Relaxed structures: ScTiO

In ScTiO, every Ti atom was replaced by Ge, Zr or Hf. Each began in the structure of ScTiO, and the atoms and the lattice relaxed within its symmetry.

ScTiO (P4/nmm), relaxed in optB86b-vdW (VASP):
{"group": "P4/nmm", "origin": 2, "cell": {"a": 3.148, "c": 7.974}, "sites": [["O", "2c", 0.25, 0.25, 0.1289], ["Sc", "2c", 0.25, 0.25, 0.852], ["Ti", "2c", 0.25, 0.25, 0.4039]]}

ScTiO (P4/nmm), relaxed in vdW-DF3-opt2 (Quantum ESPRESSO):
{"group": "P4/nmm", "origin": 2, "cell": {"a": 3.142, "c": 7.978}, "sites": [["O", "2c", 0.25, 0.25, 0.129], ["Sc", "2c", 0.25, 0.25, 0.8528], ["Ti", "2c", 0.25, 0.25, 0.4034]]}

ScTiO (P4/nmm), relaxed in r2SCAN+rVV10 (our DFT code):
{"group": "P4/nmm", "origin": 2, "cell": {"a": 3.149, "c": 7.955}, "sites": [["O", "2c", 0.25, 0.25, 0.1277], ["Sc", "2c", 0.25, 0.25, 0.8511], ["Ti", "2c", 0.25, 0.25, 0.4033]]}

ScTiO (P4/nmm), relaxed in HSE06 (our DFT code):
{"group": "P4/nmm", "origin": 2, "cell": {"a": 3.15, "c": 7.961}, "sites": [["O", "2c", 0.25, 0.25, 0.1266], ["Sc", "2c", 0.25, 0.25, 0.8505], ["Ti", "2c", 0.25, 0.25, 0.4038]]}

ScGeO (P4/nmm), unstable to distortion according to a learned potential, relaxed in r2SCAN (our DFT code):
{"group": "P4/nmm", "origin": 2, "cell": {"a": 2.979, "c": 9.653}, "sites": [["Ge", "2c", 0.25, 0.25, 0.3894], ["O", "2c", 0.25, 0.25, 0.0904], ["Sc", "2c", 0.25, 0.25, 0.8609]]}

ScGeO (P4/nmm), unstable to distortion according to a learned potential, relaxed in PBEsol (our DFT code):
{"group": "P4/nmm", "origin": 2, "cell": {"a": 2.964, "c": 9.554}, "sites": [["Ge", "2c", 0.25, 0.25, 0.3888], ["O", "2c", 0.25, 0.25, 0.0912], ["Sc", "2c", 0.25, 0.25, 0.861]]}

ScGeO (P4/nmm), unstable to distortion according to a learned potential, relaxed in optB86b-vdW (VASP):
{"group": "P4/nmm", "origin": 2, "cell": {"a": 2.993, "c": 9.65}, "sites": [["Ge", "2c", 0.25, 0.25, 0.3868], ["O", "2c", 0.25, 0.25, 0.0909], ["Sc", "2c", 0.25, 0.25, 0.8616]]}

ScGeO (P4/nmm), unstable to distortion according to a learned potential, relaxed in vdW-DF3-opt2 (Quantum ESPRESSO):
{"group": "P4/nmm", "origin": 2, "cell": {"a": 2.984, "c": 9.609}, "sites": [["Ge", "2c", 0.25, 0.25, 0.3873], ["O", "2c", 0.25, 0.25, 0.0911], ["Sc", "2c", 0.25, 0.25, 0.8612]]}

ScGeO (P4/nmm), unstable to distortion according to a learned potential, relaxed in r2SCAN+rVV10 (our DFT code):
{"group": "P4/nmm", "origin": 2, "cell": {"a": 2.971, "c": 9.606}, "sites": [["Ge", "2c", 0.25, 0.25, 0.3893], ["O", "2c", 0.25, 0.25, 0.0904], ["Sc", "2c", 0.25, 0.25, 0.8604]]}

ScGeO (P4/nmm), unstable to distortion according to a learned potential, relaxed in HSE06 (our DFT code):
{"group": "P4/nmm", "origin": 2, "cell": {"a": 2.988, "c": 9.574}, "sites": [["Ge", "2c", 0.25, 0.25, 0.3955], ["O", "2c", 0.25, 0.25, 0.0906], ["Sc", "2c", 0.25, 0.25, 0.8612]]}

ScZrO (P4/nmm), relaxed in PBEsol (our DFT code):
{"group": "P4/nmm", "origin": 2, "cell": {"a": 3.107, "c": 9.175}, "sites": [["O", "2c", 0.25, 0.25, 0.1097], ["Sc", "2c", 0.25, 0.25, 0.8715], ["Zr", "2c", 0.25, 0.25, 0.3765]]}

ScZrO (P4/nmm), relaxed in optB86b-vdW (VASP):
{"group": "P4/nmm", "origin": 2, "cell": {"a": 3.126, "c": 9.244}, "sites": [["O", "2c", 0.25, 0.25, 0.1087], ["Sc", "2c", 0.25, 0.25, 0.8697], ["Zr", "2c", 0.25, 0.25, 0.3768]]}

ScZrO (P4/nmm), relaxed in vdW-DF3-opt2 (Quantum ESPRESSO):
{"group": "P4/nmm", "origin": 2, "cell": {"a": 3.119, "c": 9.247}, "sites": [["O", "2c", 0.25, 0.25, 0.1086], ["Sc", "2c", 0.25, 0.25, 0.8702], ["Zr", "2c", 0.25, 0.25, 0.3766]]}

ScZrO (P4/nmm), relaxed in r2SCAN+rVV10 (our DFT code):
{"group": "P4/nmm", "origin": 2, "cell": {"a": 3.12, "c": 9.313}, "sites": [["O", "2c", 0.25, 0.25, 0.1065], ["Sc", "2c", 0.25, 0.25, 0.8701], ["Zr", "2c", 0.25, 0.25, 0.3759]]}

ScZrO (P4/nmm), relaxed in HSE06 (our DFT code):
{"group": "P4/nmm", "origin": 2, "cell": {"a": 3.12, "c": 9.367}, "sites": [["O", "2c", 0.25, 0.25, 0.1046], ["Sc", "2c", 0.25, 0.25, 0.8695], ["Zr", "2c", 0.25, 0.25, 0.3757]]}

ScHfO (P4/nmm), relaxed in PBEsol (our DFT code) (doubtful: two programs disagree under PBEsol):
{"group": "P4/nmm", "origin": 2, "cell": {"a": 3.123, "c": 8.925}, "sites": [["Hf", "2c", 0.25, 0.25, 0.3823], ["O", "2c", 0.25, 0.25, 0.1134], ["Sc", "2c", 0.25, 0.25, 0.8693]]}

ScHfO (P4/nmm), relaxed in optB86b-vdW (VASP):
{"group": "P4/nmm", "origin": 2, "cell": {"a": 3.142, "c": 8.961}, "sites": [["Hf", "2c", 0.25, 0.25, 0.3827], ["O", "2c", 0.25, 0.25, 0.1128], ["Sc", "2c", 0.25, 0.25, 0.8673]]}

ScHfO (P4/nmm), relaxed in vdW-DF3-opt2 (Quantum ESPRESSO):
{"group": "P4/nmm", "origin": 2, "cell": {"a": 3.133, "c": 8.958}, "sites": [["Hf", "2c", 0.25, 0.25, 0.3826], ["O", "2c", 0.25, 0.25, 0.1129], ["Sc", "2c", 0.25, 0.25, 0.8676]]}

ScHfO (P4/nmm), relaxed in r2SCAN+rVV10 (our DFT code):
{"group": "P4/nmm", "origin": 2, "cell": {"a": 3.129, "c": 9.038}, "sites": [["Hf", "2c", 0.25, 0.25, 0.3817], ["O", "2c", 0.25, 0.25, 0.1101], ["Sc", "2c", 0.25, 0.25, 0.8671]]}

ScHfO (P4/nmm), relaxed in HSE06 (our DFT code):
{"group": "P4/nmm", "origin": 2, "cell": {"a": 3.127, "c": 9.179}, "sites": [["Hf", "2c", 0.25, 0.25, 0.3805], ["O", "2c", 0.25, 0.25, 0.1068], ["Sc", "2c", 0.25, 0.25, 0.868]]}
